Relaxed structures: Ti2GeSi3

In Ti2GeSi3, one Ge atom in 4 was replaced by Al or As. All runs used one cell of 24 atoms, in which the atoms and the lattice relaxed.

Al substituting for Ge in Ti2GeSi3 (C2221), 1 in 4, relaxed in PBEsol (Quantum ESPRESSO):
24
Lattice="4.1345 -4.2936 4.8216 4.1345 4.288 4.8166 -4.1345 4.288 4.8166" pbc="T T T"
Si 0.7 -0.001 2.41
Ti 0 2.123 3.61
Si 2.77 2.163 3.634
Ti 2.021 0.007 4.847
Si 3.443 4.269 4.817
Ge 0.689 4.298 4.871
Si 2.78 -2.177 5.983
Si -1.365 2.122 6.002
Ti 4.135 2.162 6.025
Si 1.351 2.137 6.079
Si 0.667 -0.004 7.229
Ge 3.408 -0.004 7.229
Al -0.733 4.287 7.226
Ti 2.14 4.287 7.226
Si 5.542 2.185 8.389
Si 1.351 6.436 8.373
Ti 0.015 2.072 8.453
Si 2.78 2.168 8.474
Ti 2.021 -0.015 9.61
Ge 0.689 4.275 9.581
Si 3.443 4.304 9.636
Ti 4.149 2.208 10.821
Si 1.407 2.095 10.885
Ti 2.075 4.284 12.045

As substituting for Ge in Ti2GeSi3 (C2221), 1 in 4, relaxed in PBEsol (Quantum ESPRESSO):
24
Lattice="4.1335 -4.2761 4.8062 4.1335 4.2858 4.8147 -4.1335 4.2858 4.8147" pbc="T T T"
Si 0.65 0.002 2.405
Ti 0.003 2.117 3.611
Si 2.775 2.195 3.675
Ti 2.057 0 4.789
Ti -2.077 4.291 4.836
Si 2.771 -2.161 5.972
Si -1.359 2.095 5.95
Si 1.368 2.102 6.049
Ti 4.137 2.174 6.014
Si 0.677 0.007 7.216
Ge 3.392 0.007 7.216
As -0.755 4.288 7.22
Ti 2.057 4.288 7.22
Ti -0.003 2.152 8.409
Si 5.471 2.17 8.378
Si 1.368 6.475 8.391
Si 2.771 2.176 8.459
Ge 4.898 0.004 9.592
Si 7.602 0.026 9.625
Si 3.468 4.274 9.621
Ge 0.765 4.296 9.654
Ti 4.13 2.149 10.837
Si 1.337 2.131 10.868
Ti 2.097 4.293 12.03
